Relaxed structures: MgCdSe2

Superlattices of MgCdSe2 and ZnCdSe2 were built with (11-20) interfaces. Each has n planes of Mg and then n of Zn, and n was varied. Each stands free: its atoms and lattice relaxed, so the two kinds of layer share one in-plane lattice. The two pure crystals are given unstrained, in the same structure.

MgZnCd2Se4 (Pm), 1 + 1 superlattice, relaxed in PBE (VASP):
{"group": "Pm", "cell": {"a": 6.98, "b": 4.261, "c": 7.396, "beta": 90.03}, "sites": [["Cd", "1a", 0.0029, 0, 0.3298], ["Cd", "1b", 0.0052, 0.5, 0.8373], ["Mg", "1b", 0.4978, 0.5, 0.4991], ["Se", "1a", 0.3866, 0, 0.3239], ["Se", "1a", 0.8552, 0, 0.999], ["Se", "1b", 0.3894, 0.5, 0.8418], ["Se", "1b", 0.8687, 0.5, 0.5018], ["Zn", "1a", 0.4977, 0, 0.0007]]}
